Zr2Ti3MoN6 (Cm)

Zr2Ti3MoN6 was modelled from Hf2Ti3VN6 (Cm; itself made from TiN by substitution) by replacing V by Mo, then replacing Hf by Zr.

Method
VASP relaxed the cell in PBEsol, with PBE PAW potentials (N, Ti_sv, Zr_sv, Mo_sv), a 520 eV cutoff, Gaussian smearing of 0.1 eV. A copy was also relaxed with the machine-learned potential PET-OMat-S and r2SCAN (our DFT code).

Computing times, on virtual CPUs of a shared Intel Xeon (Granite Rapids) server
Method | k-points | One run
PBEsol (VASP) | 11×6×11 | not given
r2SCAN (our DFT code) | 11×6×11 | 82 s on 12 CPUs
PET-OMat-S | n/a | under 1 s on 1 CPU
One run is the wall time to compute the 12-atom cell from scratch, at fixed geometry with those k-points, plus any analysis of its bands, orbitals and charges, which differs between methods.

The density of states is a broadened average over interpolated bands, and can be 20% or more from the value at the Fermi level itself.

Structure
data_Zr2Ti3MoN6
_symmetry_space_group_name_H-M 'Cm'
_symmetry_Int_Tables_number 8
_cell_length_a 13.452
_cell_length_b 3.055
_cell_length_c 6.161
_cell_angle_alpha 90
_cell_angle_beta 103.26
_cell_angle_gamma 90
loop_
_atom_site_label
_atom_site_fract_x
_atom_site_fract_y
_atom_site_fract_z
N1 0.1662 0 0.0727
N2 0.8377 0 0.4352
N3 0.4999 0 0.2626
N4 0.5 0 0.7358
N5 0.1668 0 0.5923
N6 0.8292 0 0.9031
Ti1 0.3275 0 0.6601
Ti2 0.0069 0 0.5037
Ti3 0.6679 0 0.8215
Mo1 0.6657 0 0.3429
Zr1 0.0025 0 0.998
Zr2 0.3297 0 0.1721

Properties
Formation energy (eV/atom): PBEsol gives −1.666, PET-OMat-S gives −1.512, r2SCAN gives −1.639
Volume per atom (Å³): PBEsol gives 10.27, PET-OMat-S gives 10.60, r2SCAN gives 10.48
Bulk modulus (GPa): PET-OMat-S gives 251
Density of states within 0.4 eV of E_F (states/eV per atom): PBEsol gives 0.42, r2SCAN gives 0.40

It has no band gap in PBEsol.

Stability
At 0 K, PET-OMat-S finds no imaginary vibration in a supercell of 24 atoms.